Crystal record: Ba3LaS4 (P2/c)

The starting structure is a calculated one from the Alexandria database (agm006083218).

The geometry is from r2SCAN (our DFT code, 500 eV cutoff) under symmetry constraints. Values from PBEsol (our DFT code) and the machine-learned potential PET-MAD-S 1.6 follow a separate relaxation.

Computing times, on virtual CPUs of a shared AMD EPYC server
Method | k-points | One run
r2SCAN (our DFT code) | 4×4×4 | 2.4 min on 1 CPU
r2SCAN (VASP) | 4×4×4 | not given
PBEsol (our DFT code) | 4×4×4 | 77 s on 1 CPU
r2SCAN+SOC (our DFT code) | 4×4×4 | 1.9 min on 6 CPUs
HSE06 (our DFT code) | 4×4×4 | 1.7 min on 6 CPUs
HISS (our DFT code) | 4×4×4 | 1.9 min on 6 CPUs
PET-MAD-S 1.6 | n/a | under 1 s on 1 CPU
One run is the wall time to compute the 16-atom cell from scratch, at fixed geometry with those k-points, plus any analysis of its bands, orbitals and charges, which differs between methods.

The formation energy's elemental references include the S8 molecule. The density of states is a broadened average over interpolated bands, and can be 20% or more from the value at the Fermi level itself.

Property | Method and value
Formation energy (eV/atom) | r2SCAN gives −2.418, PBEsol gives −2.157, PET-MAD-S 1.6 gives −2.438
Volume per atom (Å³) | r2SCAN gives 30.74, PBEsol gives 29.40, PET-MAD-S 1.6 gives 30.62
Bulk modulus (GPa) | PBEsol gives 55, PET-MAD-S 1.6 gives 52
Density of states within 0.4 eV of E_F (states/eV per atom) | r2SCAN gives 0.30, PBEsol gives 0.29
Shear modulus (GPa) | PBEsol gives 30, PET-MAD-S 1.6 gives 28
Debye temperature from elasticity (K) | PBEsol gives 270, PET-MAD-S 1.6 gives 259

It has no band gap in r2SCAN, and the states at the Fermi level are mainly Ba d and La d. It has none in HSE06 or HISS either.

At 0 K, PBEsol finds no imaginary vibration at the zone centre.

data_Ba3LaS4
_symmetry_space_group_name_H-M 'P2/c'
_symmetry_Int_Tables_number 13
_cell_length_a 7.701
_cell_length_b 8.87
_cell_length_c 7.641
_cell_angle_alpha 90
_cell_angle_beta 109.53
_cell_angle_gamma 90
loop_
_atom_site_label
_atom_site_fract_x
_atom_site_fract_y
_atom_site_fract_z
S1 0.2602 0.639 0.0132
S2 0.7289 0.1151 0.5017
Ba1 0 0.1235 0.25
Ba2 0 0.6249 0.25
Ba3 0.5 0.3756 0.25
La1 0.5 0.123 0.75